Relaxed structures: C10H18Br2N4Te2Sn

In C10H18Br2N4Te2Sn, every N atom was replaced by P, As or Sb. Each began in the structure of C10H18Br2N4Te2Sn, and the atoms and the lattice relaxed within its symmetry.

C10H18Br2N4Te2Sn (P-1), relaxed in rVV10 (our DFT code):
{"group": "P-1", "cell": {"a": 7.041, "b": 7.683, "c": 8.777, "alpha": 82.91, "beta": 80.16, "gamma": 76.13}, "sites": [["Br", "2i", 0.2704, 0.6771, 0.0982], ["C", "2i", 0.2132, 0.1632, 0.0287], ["C", "2i", 0.2371, 0.7286, 0.6243], ["C", "2i", 0.2628, 0.4707, 0.5158], ["C", "2i", 0.2645, 0.1608, 0.1898], ["C", "2i", 0.3122, 0.4257, 0.6618], ["H", "2i", 0.1384, 0.2264, 0.2705], ["H", "2i", 0.145, 0.2985, 0.9815], ["H", "2i", 0.1758, 0.7311, 0.3962], ["H", "2i", 0.2596, 0.3887, 0.4249], ["H", "2i", 0.3182, 0.5968, 0.8374], ["H", "2i", 0.3185, 0.0235, 0.2408], ["H", "2i", 0.3426, 0.1039, 0.9476], ["H", "2i", 0.3634, 0.2965, 0.7234], ["H", "2i", 0.384, 0.233, 0.1822], ["N", "2i", 0.2165, 0.6572, 0.4958], ["N", "2i", 0.2951, 0.5856, 0.7262], ["Sn", "1a", 0, 0, 0], ["Te", "2i", 0.2011, 0.0024, 0.6541]]}

C10H18Br2N4Te2Sn (P-1), relaxed in r2SCAN+D3(BJ) (VASP):
{"group": "P-1", "cell": {"a": 7.042, "b": 7.628, "c": 8.731, "alpha": 82.32, "beta": 79.94, "gamma": 74.89}, "sites": [["Br", "2i", 0.2671, 0.6778, 0.0986], ["C", "2i", 0.2118, 0.1557, 0.0264], ["C", "2i", 0.238, 0.7273, 0.6275], ["C", "2i", 0.2581, 0.1603, 0.188], ["C", "2i", 0.2642, 0.4707, 0.5175], ["C", "2i", 0.3193, 0.4218, 0.6618], ["H", "2i", 0.1319, 0.2374, 0.2628], ["H", "2i", 0.1505, 0.2918, 0.9724], ["H", "2i", 0.1676, 0.7363, 0.4027], ["H", "2i", 0.2594, 0.3905, 0.4263], ["H", "2i", 0.3035, 0.0236, 0.247], ["H", "2i", 0.3277, 0.5901, 0.8372], ["H", "2i", 0.3438, 0.0888, 0.9503], ["H", "2i", 0.3743, 0.2904, 0.7218], ["H", "2i", 0.3818, 0.2253, 0.1787], ["N", "2i", 0.2145, 0.6587, 0.4995], ["N", "2i", 0.3019, 0.581, 0.7271], ["Sn", "1a", 0, 0, 0], ["Te", "2i", 0.1993, 0.9994, 0.6586]]}
